LaNi2Ge (R-3m)

This crystal was built from LaNi2Si (R-3m) by replacing Si by Ge.

How was it computed?
Structure relaxed by r2SCAN in our DFT code. Relaxed separately: PBEsol (our DFT code).

Computing times, on virtual CPUs of a shared Intel Xeon server
Method | k-points | One run
r2SCAN (our DFT code) | 11×11×11 | 59 s on 1 CPU
PBEsol (our DFT code) | 11×11×11 | 42 s on 1 CPU
rSCAN (GPAW) | 11×11×11 | not given
HSE06 (our DFT code) | 9×9×9 | 54 s on 6 CPUs
HISS (our DFT code) | 9×9×9 | 43 s on 6 CPUs
PBEsol+DMFT (w2dynamics) | 12×12×12 | not given
One run is the wall time to compute the 4-atom cell from scratch, at fixed geometry with those k-points, plus any analysis of its bands, orbitals and charges, which differs between methods. DMFT's k-points and times are for primitive cells, which can have fewer atoms, and one run covers its bands and all the iterations of its loop.

The properties listed below are for a state with no moment on Ni. The plasma energy is the unscreened one, from the bands' slopes on the Fermi surface, which was sampled on a fine grid of its own, and not on the k-mesh. It is not the plasmon's energy, which is shifted by transitions between bands. Among metals that have been measured, Drude fits to optical data mostly come within 10% of such values for simple and noble metals. They are up to about 40% lower for transition metals and their compounds, and lower still for strongly correlated ones. The mean over directions is a root mean square, and can be far from the value in any one direction: here the values in the basal plane and along c differ by a factor of up to 1.8. The resistivity is only the part that phonons cause in a perfect, ordered crystal, by the Boltzmann equation with harmonic phonons and no thermal expansion. In tests, half of 74 compounds measured 1.1 to 2 times r2SCAN's value, or 1.2 to 2.1 times PBEsol's, in part from their defects. A quarter measured more, carbides often several times as much, and a few about a third less than was computed. The mean over directions is the inverse of the mean conductivity, and is near a polycrystal's value.

Where are the atoms?
The crystal is trigonal (R-3m). Its primitive cell in POSCAR format:
LaNi2Ge
1.0
2.0427 3.5381 0
-2.0427 3.5381 0
0 -2.3588 4.9816
Ge Ni La
1 2 1
Direct
0.5 0.5 0.5
0.1978 0.1978 0.5935
0.8022 0.8022 0.4065
0 0 0

What is known of its stability?
At 0 K, r2SCAN finds no imaginary vibration in a supercell of 256 atoms.

What does the calculation predict?
Method | Formation energy (eV/atom) | Volume per atom (Å³) | Resistivity from phonons at 300 K (mean over directions), in μΩ cm | Drude plasma energy (mean over directions), in eV
r2SCAN | −0.566 | 18.00 | 18.9 | 4.81
PBEsol | −0.584 | 17.54 | 21.0 | 4.87

It has no band gap in r2SCAN, and the states at the Fermi level are mainly Ni d and La d. It has none in HSE06 or HISS either. VdW-DF2 in the program VASP disagrees on the volume per atom, giving 19.76 Å³. Dynamical mean-field theory (PBEsol+DMFT in w2dynamics; U = 8.5 eV and J = 0.93 eV on Ni d; no 4f states) describes the paramagnet at 600 K. Such results depend on U and J. The paramagnet is a Fermi liquid. It has a mass enhancement of 1.2 and no large unscreened d moment.